Relaxed structures: GeSe2

In GeSe2, one Ge atom in 10 was replaced by Li, Ag or Pb. All runs used one cell of 30 atoms, in which the atoms and the lattice relaxed.

Li substituting for Ge in GeSe2 (I-42d), 1 in 10, spin-polarized, relaxed in r2SCAN:
{"group": "I-4", "cell": {"a": 12.846, "c": 9.946}, "sites": [["Ge", "2a", 0, 0, 0], ["Ge", "8g", 0.1021, 0.2004, 0.254], ["Ge", "8g", 0.1073, 0.7039, 0.4955], ["Li", "2d", 0, 0.5, 0.75], ["Se", "8g", 0.0444, 0.3494, 0.3756], ["Se", "8g", 0.0457, 0.8487, 0.1244], ["Se", "8g", 0.0522, 0.8536, 0.6175], ["Se", "8g", 0.0686, 0.3373, 0.8687], ["Se", "8g", 0.2423, 0.2529, 0.6399]]}

Li substituting for Ge in GeSe2 (I-42d), 1 in 10, spin-polarized, relaxed in PBEsol (doubtful):
{"group": "I-4", "cell": {"a": 12.189, "c": 10.142}, "sites": [["Ge", "2a", 0, 0, 0], ["Ge", "8g", 0.1028, 0.7986, 0.747], ["Ge", "8g", 0.1075, 0.2984, 0.5015], ["Li", "2c", 0, 0.5, 0.25], ["Se", "8g", 0.0433, 0.1421, 0.3807], ["Se", "8g", 0.0496, 0.641, 0.6224], ["Se", "8g", 0.0564, 0.1558, 0.8741], ["Se", "8g", 0.0606, 0.6727, 0.1296], ["Se", "8g", 0.2318, 0.7446, 0.3609]]}

Li substituting for Ge in GeSe2 (I-42d), 1 in 10, spin-polarized, relaxed in r2SCAN+rVV10:
{"group": "I-4", "cell": {"a": 12.474, "c": 10.043}, "sites": [["Ge", "2b", 0, 0, 0.5], ["Ge", "8g", 0.1026, 0.7994, 0.7535], ["Ge", "8g", 0.107, 0.2977, 0.9968], ["Li", "2c", 0, 0.5, 0.25], ["Se", "8g", 0.0474, 0.6459, 0.8763], ["Se", "8g", 0.0474, 0.1457, 0.1196], ["Se", "8g", 0.0506, 0.1535, 0.6253], ["Se", "8g", 0.0631, 0.6669, 0.3709], ["Se", "8g", 0.238, 0.7452, 0.1378]]}

Ag substituting for Ge in GeSe2 (I-42d), 1 in 10, relaxed in r2SCAN:
{"group": "I-4", "cell": {"a": 13.399, "c": 9.35}, "sites": [["Ag", "2d", 0, 0.5, 0.75], ["Ge", "2a", 0, 0, 0], ["Ge", "8g", 0.0968, 0.2027, 0.2527], ["Ge", "8g", 0.1034, 0.7014, 0.5065], ["Se", "8g", 0.043, 0.3469, 0.3801], ["Se", "8g", 0.0457, 0.8515, 0.123], ["Se", "8g", 0.0586, 0.854, 0.6191], ["Se", "8g", 0.0704, 0.3404, 0.8502], ["Se", "8g", 0.2435, 0.2515, 0.1284]]}

Ag substituting for Ge in GeSe2 (I-42d), 1 in 10, relaxed in PBEsol (doubtful: it relaxed to a cell whose proportions differ from the given one's by over 8%):
{"group": "I-4", "cell": {"a": 12.565, "c": 9.793}, "sites": [["Ag", "2d", 0, 0.5, 0.75], ["Ge", "2a", 0, 0, 0], ["Ge", "8g", 0.0993, 0.2029, 0.2525], ["Ge", "8g", 0.1048, 0.7009, 0.5044], ["Se", "8g", 0.0476, 0.3568, 0.3792], ["Se", "8g", 0.0481, 0.8578, 0.6208], ["Se", "8g", 0.0541, 0.845, 0.1223], ["Se", "8g", 0.0633, 0.3294, 0.8583], ["Se", "8g", 0.2424, 0.2532, 0.6313]]}

Ag substituting for Ge in GeSe2 (I-42d), 1 in 10, relaxed in r2SCAN+rVV10:
{"group": "I-4", "cell": {"a": 12.84, "c": 9.625}, "sites": [["Ag", "2d", 0, 0.5, 0.75], ["Ge", "2a", 0, 0, 0], ["Ge", "8g", 0.0987, 0.203, 0.2532], ["Ge", "8g", 0.104, 0.7, 0.505], ["Se", "8g", 0.0469, 0.353, 0.3805], ["Se", "8g", 0.0504, 0.8477, 0.123], ["Se", "8g", 0.0521, 0.8548, 0.6212], ["Se", "8g", 0.0636, 0.3332, 0.8595], ["Se", "8g", 0.2483, 0.2509, 0.6302]]}

Pb substituting for Ge in GeSe2 (I-42d), 1 in 10, relaxed in r2SCAN:
{"group": "I-4", "cell": {"a": 13.347, "c": 9.711}, "sites": [["Ge", "2d", 0, 0.5, 0.75], ["Ge", "8g", 0.1012, 0.3015, 0.0031], ["Ge", "8g", 0.1057, 0.7968, 0.2411], ["Pb", "2b", 0, 0, 0.5], ["Se", "8g", 0.0422, 0.646, 0.8767], ["Se", "8g", 0.0433, 0.1573, 0.1224], ["Se", "8g", 0.0563, 0.6536, 0.3695], ["Se", "8g", 0.0576, 0.1584, 0.6441], ["Se", "8g", 0.249, 0.2499, 0.8871]]}

Pb substituting for Ge in GeSe2 (I-42d), 1 in 10, relaxed in PBEsol:
{"group": "I-4", "cell": {"a": 12.885, "c": 9.849}, "sites": [["Ge", "2b", 0, 0, 0.5], ["Ge", "8g", 0.1018, 0.8019, 0.7531], ["Ge", "8g", 0.1061, 0.2973, 0.9911], ["Pb", "2c", 0, 0.5, 0.25], ["Se", "8g", 0.0464, 0.6512, 0.872], ["Se", "8g", 0.0484, 0.1489, 0.6272], ["Se", "8g", 0.0495, 0.1519, 0.1204], ["Se", "8g", 0.0525, 0.6649, 0.3965], ["Se", "8g", 0.2441, 0.7469, 0.137]]}

Pb substituting for Ge in GeSe2 (I-42d), 1 in 10, relaxed in r2SCAN+rVV10:
{"group": "I-4", "cell": {"a": 12.911, "c": 9.869}, "sites": [["Ge", "2a", 0, 0, 0], ["Ge", "8g", 0.1012, 0.1977, 0.2527], ["Ge", "8g", 0.1059, 0.7027, 0.4915], ["Pb", "2d", 0, 0.5, 0.75], ["Se", "8g", 0.046, 0.3471, 0.3722], ["Se", "8g", 0.0481, 0.8526, 0.1281], ["Se", "8g", 0.0505, 0.8474, 0.6209], ["Se", "8g", 0.0535, 0.3366, 0.8955], ["Se", "8g", 0.2463, 0.2532, 0.6353]]}
